Relaxed structures: Ga4SbAs3

Superlattices of Ga4SbAs3 and Al4SbAs3 were built with (0001) interfaces. Each has n planes of Ga and then n of Al, and n was varied. Each stands free: its atoms and lattice relaxed, so the two kinds of layer share one in-plane lattice. The two pure crystals are given unstrained, in the same structure.

Al2Ga2SbAs3 (P3m1), 2 + 2 superlattice, relaxed in r2SCAN (VASP):
{"group": "P3m1", "cell": {"a": 4.082, "c": 13.47}, "sites": [["Al", "1b", "1/3", "2/3", 0.512], ["Al", "1c", "2/3", "1/3", 0.7541], ["As", "1b", "1/3", "2/3", 0.8125], ["As", "1c", "2/3", "1/3", 0.0555], ["As", "1c", "2/3", "1/3", 0.5704], ["Ga", "1b", "1/3", "2/3", 0.9962], ["Ga", "1c", "2/3", "1/3", 0.2377], ["Sb", "1b", "1/3", "2/3", 0.3136]]}

Al2Ga2SbAs3 (P3m1), 2 + 2 superlattice, relaxed in PBEsol (VASP):
{"group": "P3m1", "cell": {"a": 4.081, "c": 13.445}, "sites": [["Al", "1b", "1/3", "2/3", 0.5121], ["Al", "1c", "2/3", "1/3", 0.7544], ["As", "1b", "1/3", "2/3", 0.8127], ["As", "1c", "2/3", "1/3", 0.055], ["As", "1c", "2/3", "1/3", 0.5703], ["Ga", "1b", "1/3", "2/3", 0.9965], ["Ga", "1c", "2/3", "1/3", 0.2373], ["Sb", "1b", "1/3", "2/3", 0.3136]]}

Al2Ga2SbAs3 (P3m1), 4 + 4 superlattice, relaxed in r2SCAN (VASP):
{"group": "P3m1", "cell": {"a": 4.085, "c": 26.959}, "sites": [["Al", "1b", "1/3", "2/3", 0.2558], ["Al", "1b", "1/3", "2/3", 0.4978], ["Al", "1c", "2/3", "1/3", 0.3766], ["Al", "1c", "2/3", "1/3", 0.6187], ["As", "1b", "1/3", "2/3", 0.4061], ["As", "1b", "1/3", "2/3", 0.9068], ["As", "1c", "2/3", "1/3", 0.0279], ["As", "1c", "2/3", "1/3", 0.285], ["As", "1c", "2/3", "1/3", 0.5272], ["As", "1c", "2/3", "1/3", 0.7855], ["Ga", "1b", "1/3", "2/3", 0.7559], ["Ga", "1b", "1/3", "2/3", 0.9984], ["Ga", "1c", "2/3", "1/3", 0.1189], ["Ga", "1c", "2/3", "1/3", 0.8772], ["Sb", "1b", "1/3", "2/3", 0.1567], ["Sb", "1b", "1/3", "2/3", 0.6576]]}

Al2Ga2SbAs3 (P3m1), 4 + 4 superlattice, relaxed in PBEsol (VASP):
{"group": "P3m1", "cell": {"a": 4.083, "c": 26.906}, "sites": [["Al", "1b", "1/3", "2/3", 0.2558], ["Al", "1b", "1/3", "2/3", 0.4982], ["Al", "1c", "2/3", "1/3", 0.3769], ["Al", "1c", "2/3", "1/3", 0.619], ["As", "1b", "1/3", "2/3", 0.4062], ["As", "1b", "1/3", "2/3", 0.9064], ["As", "1c", "2/3", "1/3", 0.0273], ["As", "1c", "2/3", "1/3", 0.2849], ["As", "1c", "2/3", "1/3", 0.5273], ["As", "1c", "2/3", "1/3", 0.7854], ["Ga", "1b", "1/3", "2/3", 0.7564], ["Ga", "1b", "1/3", "2/3", 0.9981], ["Ga", "1c", "2/3", "1/3", 0.1182], ["Ga", "1c", "2/3", "1/3", 0.8771], ["Sb", "1b", "1/3", "2/3", 0.1566], ["Sb", "1b", "1/3", "2/3", 0.6582]]}

Al4SbAs3 (P3m1), relaxed in r2SCAN (VASP):
{"group": "P3m1", "cell": {"a": 4.091, "c": 13.494}, "sites": [["Al", "1b", "1/3", "2/3", 0.5126], ["Al", "1b", "1/3", "2/3", 0.9958], ["Al", "1c", "2/3", "1/3", 0.2369], ["Al", "1c", "2/3", "1/3", 0.7539], ["As", "1b", "1/3", "2/3", 0.8127], ["As", "1c", "2/3", "1/3", 0.0543], ["As", "1c", "2/3", "1/3", 0.5707], ["Sb", "1b", "1/3", "2/3", 0.3151]]}
